Crystal record: AgAlGeS4 (C2)

This crystal was derived from AgAlGeS4 (I-4) by rearranging the Al and Ag atoms into a pattern of space group C2.

The geometry is from r2SCAN (VASP, 500 eV cutoff) under symmetry constraints. Single-point runs followed with the hybrid HSE06 (VASP). Values from PBEsol (VASP) follow a separate relaxation.

Computing times, on virtual CPUs of a shared Intel Xeon server
Method | k-points | One run
r2SCAN (VASP) | 3×3×3 | 6 min on 4 CPUs
PBEsol (VASP) | 3×3×3 | 3.5 min on 2 CPUs
PBE0 (VASP) | 2×2×2 | 6.3 min on 16 CPUs
HSE06 (VASP) | 2×2×2 | 5.4 min on 16 CPUs
One run is the wall time to compute the 21-atom cell from scratch, at fixed geometry with those k-points, plus any analysis of its bands, orbitals and charges, which differs between methods.

The formation energy's elemental references include the S8 molecule. Optical values are for the mean permittivity over polarisations, from direct transitions, broadened by 0.1 eV or more, and lack excitons, local fields and phonons. They have a k-mesh of their own (4×4×4), which can leave them a few per cent off. For HSE06 they come from the transitions of r2SCAN, all moved by the difference between the direct gaps, which can jump by a few tenths of an eV where that gap changes its k-point or its bands. The onset of absorption is not the band gap. In tests on known crystals, it was typically 23% too low in PBEsol and 8% too low in r2SCAN, but 9% too high with the hybrid HSE06.

Monoclinic, C2 (No. 5), with a = 8.010 Å, b = 9.933 Å, c = 12.592 Å, β = 108.5°
Al 4c (0.149, 0.673, 0.3245), 2a (0, 0.683, 0)
Ag 2a (0, 0.160, 0), 4c (0.153, 0.155, 0.3505)
S 4c (0.108, 0.298, 0.6587), 4c (0.412, 0.295, 0.3216), 4c (0.265, 0.302, 0.0073), 4c (0.279, 0.028, 0.5298), 4c (0.095, 0.027, 0.1743), 4c (0.106, 0.548, 0.1593)
Ge 2b (0, 0.414, 1/2), 4c (0.362, 0.420, 0.1663)

At 0 K, the machine-learned potential PET-MAD-S 1.6 finds no imaginary vibration at the zone centre. In r2SCAN another ordering, of space group I-4, lies 51 meV/atom lower.

Property | r2SCAN | HSE06 | PBEsol
Band gap (eV) | 1.78 | 2.53 | 1.42
Formation energy (eV/atom) | −0.648 | n/a | −0.538
Volume per atom (Å³) | 22.62 | n/a | 21.91
Onset of strong absorption (10 per μm), in eV | 3.12 | 3.81 | 2.64

In r2SCAN the gap is indirect; the valence edge is mainly S p and Ag d; the conduction edge is mainly S p and Ge s. PBE0 typically makes a semiconductor's gap 0.5 eV too wide. The hybrid PBE0 in the program VASP disagrees on the band gap, giving 3.25 eV.